Relaxed structures: Y2RhPd

Films of Y2RhPd with (110) faces were cut to different thicknesses. Each has the bulk's composition, and bare surfaces. The in-plane lattice was held at the bulk's, and all atoms relaxed.

Y2RhPd (Fm-3m), relaxed in r2SCAN:
{"group": "Fm-3m", "cell": {"a": 6.912}, "sites": [["Pd", "4b", 0, 0, 0.5], ["Rh", "4a", 0, 0, 0], ["Y", "8c", 0.25, 0.25, 0.25]]}

Y2RhPd (Fm-3m), relaxed in PBEsol:
{"group": "Fm-3m", "cell": {"a": 6.844}, "sites": [["Pd", "4b", 0, 0, 0.5], ["Rh", "4a", 0, 0, 0], ["Y", "8c", 0.25, 0.25, 0.25]]}

The (110) surface of Y2RhPd (Fm-3m), 4.8 Å film, relaxed in r2SCAN:
8
Lattice="4.8879 0 0 0 6.9126 0 0 0 15.4198" pbc="T T F"
Y 0 1.744 6.434
Y 0 5.168 6.434
Pd 2.444 0 6.726
Rh 2.444 3.456 6.911
Rh 0 0 8.509
Pd 0 3.456 8.694
Y 2.444 1.712 8.985
Y 2.444 5.201 8.985

The (110) surface of Y2RhPd (Fm-3m), 4.8 Å film, relaxed in PBEsol:
8
Lattice="4.8393 0 0 0 6.8438 0 0 0 15.4198" pbc="T T F"
Y 0 1.727 6.437
Y 0 5.117 6.437
Pd 2.42 0 6.747
Rh 2.42 3.422 6.916
Rh 0 0 8.504
Pd 0 3.422 8.673
Y 2.42 1.695 8.983
Y 2.42 5.149 8.983

The (110) surface of Y2RhPd (Fm-3m), 7.3 Å film, relaxed in r2SCAN:
12
Lattice="4.8879 0 0 0 6.9126 0 0 0 17.8397" pbc="T T F"
Y 0 1.748 6.462
Y 0 5.165 6.462
Pd 2.444 0 6.632
Rh 2.444 3.456 6.718
Rh 0 0 8.92
Y 2.444 1.735 8.92
Pd 0 3.456 8.92
Y 2.444 5.177 8.92
Rh 2.444 3.456 11.121
Pd 2.444 0 11.208
Y 0 1.748 11.378
Y 0 5.165 11.378

The (110) surface of Y2RhPd (Fm-3m), 7.3 Å film, relaxed in PBEsol:
12
Lattice="4.8393 0 0 0 6.8438 0 0 0 17.8397" pbc="T T F"
Y 0 1.729 6.483
Y 0 5.115 6.483
Pd 2.42 0 6.653
Rh 2.42 3.422 6.74
Rh 0 0 8.92
Y 2.42 1.716 8.92
Pd 0 3.422 8.92
Y 2.42 5.128 8.92
Rh 2.42 3.422 11.1
Pd 2.42 0 11.186
Y 0 1.729 11.356
Y 0 5.115 11.356

The (110) surface of Y2RhPd (Fm-3m), 9.7 Å film, relaxed in r2SCAN:
16
Lattice="4.8879 0 0 0 6.9126 0 0 0 20.2595" pbc="T T F"
Y 0 1.747 6.429
Y 0 5.166 6.429
Pd 2.444 0 6.664
Rh 2.444 3.456 6.77
Rh 0 0 8.766
Pd 0 3.456 8.817
Y 2.444 1.731 8.928
Y 2.444 5.182 8.928
Y 0 1.725 11.331
Y 0 5.187 11.331
Pd 2.444 0 11.442
Rh 2.444 3.456 11.494
Rh 0 0 13.489
Pd 0 3.456 13.596
Y 2.444 1.71 13.83
Y 2.444 5.203 13.83

The (110) surface of Y2RhPd (Fm-3m), 9.7 Å film, relaxed in PBEsol:
16
Lattice="4.8393 0 0 0 6.8438 0 0 0 20.2595" pbc="T T F"
Y 0 1.728 6.46
Y 0 5.116 6.46
Pd 2.42 0 6.702
Rh 2.42 3.422 6.804
Rh 0 0 8.768
Pd 0 3.422 8.818
Y 2.42 1.713 8.947
Y 2.42 5.13 8.947
Y 0 1.708 11.312
Y 0 5.135 11.312
Pd 2.42 0 11.442
Rh 2.42 3.422 11.492
Rh 0 0 13.455
Pd 0 3.422 13.558
Y 2.42 1.694 13.8
Y 2.42 5.15 13.8
